Relaxed structures: ZrSe3

In ZrSe3, one Zr atom in 8 was replaced by Cu or Ru. All runs used one cell of 32 atoms, in which the atoms and the lattice relaxed.

Cu substituting for Zr in ZrSe3 (P21/m), 1 in 8, relaxed in r2SCAN+rVV10:
32
Lattice="-5.4543 7.5114 0.0068 -5.4543 -7.5114 0.0068 4.1964 0 9.42" pbc="T T T"
Se -3.537 -2.476 1.284
Se -8.992 0.598 1.291
Se -5.901 0.894 1.604
Se -3.546 1.019 1.6
Se -3.546 4.614 1.6
Se -5.901 4.74 1.604
Se -5.666 -3.074 1.891
Se -0.212 1.196 1.884
Zr -4.663 -0.932 3.217
Zr -4.663 6.566 3.217
Zr -4.802 2.817 3.255
Cu -5.204 -4.695 3.661
Se -2.005 -4.695 4.138
Se -7.429 -0.953 4.192
Se -1.975 -0.925 4.185
Se -2.182 2.817 4.277
Se -4.727 -2.868 5.22
Se -4.721 0.913 5.232
Se 0.728 0.99 5.213
Se -4.721 4.721 5.232
Zr -1.997 -2.858 6.136
Zr -7.452 0.98 6.143
Zr -2.016 0.932 6.211
Zr -2.016 4.701 6.211
Se -0.762 -4.695 7.739
Se -3.152 -0.99 7.831
Se -0.801 -0.957 7.752
Se -6.255 -0.921 7.759
Se 2.302 -0.888 7.824
Se -0.792 2.817 7.761
Se -3.108 -4.695 7.856
Se -3.139 2.817 7.921

Cu substituting for Zr in ZrSe3 (P21/m), 1 in 8, relaxed in rVV10:
32
Lattice="-5.4982 7.6074 -0.0067 -5.4982 -7.6074 -0.0067 4.2537 0 9.5206" pbc="T T T"
Se -3.528 -2.454 1.224
Se -9.026 0.552 1.217
Se -5.963 0.919 1.596
Se -3.54 1.048 1.589
Se -3.54 4.657 1.589
Se -5.963 4.787 1.596
Se -5.69 -3.11 1.87
Se -0.192 1.209 1.877
Zr -4.687 -0.932 3.205
Zr -4.687 6.638 3.205
Zr -4.835 2.853 3.261
Cu -5.2 -4.755 3.682
Se -2.033 -4.755 4.179
Se -7.481 -0.966 4.214
Se -1.983 -0.936 4.221
Se -2.195 2.853 4.322
Se -4.756 -2.881 5.272
Se -4.754 0.922 5.274
Se 0.743 0.98 5.278
Se -4.754 4.784 5.274
Zr -2.009 -6.616 6.216
Zr -2.009 -2.893 6.216
Zr -2.029 0.945 6.292
Zr -2.029 4.761 6.292
Se -0.734 -4.755 7.812
Se -0.777 -0.965 7.83
Se -6.275 -0.937 7.823
Se -0.762 2.853 7.831
Se -3.194 -1.005 7.925
Se 2.304 -0.896 7.931
Se -3.137 -4.755 7.965
Se -3.166 2.853 8.036

Ru substituting for Zr in ZrSe3 (P21/m), 1 in 8, relaxed in r2SCAN+rVV10:
32
Lattice="-5.4855 7.4245 0.0162 -5.4855 -7.4245 0.0162 4.2027 0 9.3749" pbc="T T T"
Se -3.612 -2.82 1.473
Se -9.098 0.963 1.489
Se -5.962 0.803 1.62
Se -3.619 0.919 1.558
Se -3.619 4.649 1.558
Se -5.962 4.765 1.62
Se -0.374 1.235 1.938
Se -5.86 -3.091 1.954
Ru -4.324 -4.64 3.211
Zr -4.811 2.784 3.199
Zr -4.713 -0.994 3.274
Zr 0.773 -0.862 3.257
Se -1.996 -4.64 4.187
Se -7.507 -0.917 4.194
Se -2.022 -0.939 4.177
Se -2.217 2.784 4.152
Se -4.734 -2.946 5.146
Se 0.751 1.09 5.13
Se -4.805 0.91 5.217
Se -4.805 4.658 5.217
Zr -2.092 0.962 6.123
Zr -2.092 4.606 6.123
Zr -2.033 -6.496 6.183
Zr -2.033 -2.784 6.183
Se -6.301 -0.972 7.727
Se -0.815 -0.884 7.711
Se -0.865 2.784 7.711
Se -0.817 -4.64 7.781
Se -3.17 -0.919 7.848
Se 2.316 -0.937 7.832
Se -3.171 -4.64 7.853
Se -3.22 2.784 7.851

Ru substituting for Zr in ZrSe3 (P21/m), 1 in 8, relaxed in rVV10:
32
Lattice="-5.543 7.5088 0.0028 -5.543 -7.5088 0.0028 4.2698 0 9.4536" pbc="T T T"
Se -3.629 -2.839 1.431
Se -9.172 0.962 1.434
Se -3.631 0.935 1.528
Se -3.631 4.697 1.528
Se -6.032 0.814 1.607
Se -6.032 4.818 1.607
Se -5.932 -3.116 1.934
Se -0.389 1.239 1.931
Ru -4.361 -4.693 3.212
Zr -4.853 2.816 3.189
Zr -4.749 -1.005 3.262
Zr 0.794 -0.872 3.259
Se -2.001 -4.693 4.221
Se -2.032 -0.951 4.204
Se -7.574 -0.926 4.206
Se -2.229 2.816 4.174
Se -4.772 -2.968 5.181
Se -4.841 0.919 5.244
Se 0.771 1.091 5.178
Se -4.841 4.713 5.244
Zr -2.103 0.971 6.185
Zr -2.103 4.66 6.185
Zr -2.044 -6.57 6.25
Zr -2.044 -2.816 6.25
Se -6.327 -0.984 7.77
Se -0.784 -0.893 7.768
Se -0.838 2.816 7.769
Se -3.214 -4.693 7.932
Se -0.797 -4.693 7.856
Se -3.206 -0.93 7.938
Se 2.337 -0.947 7.935
Se -3.258 2.816 7.927
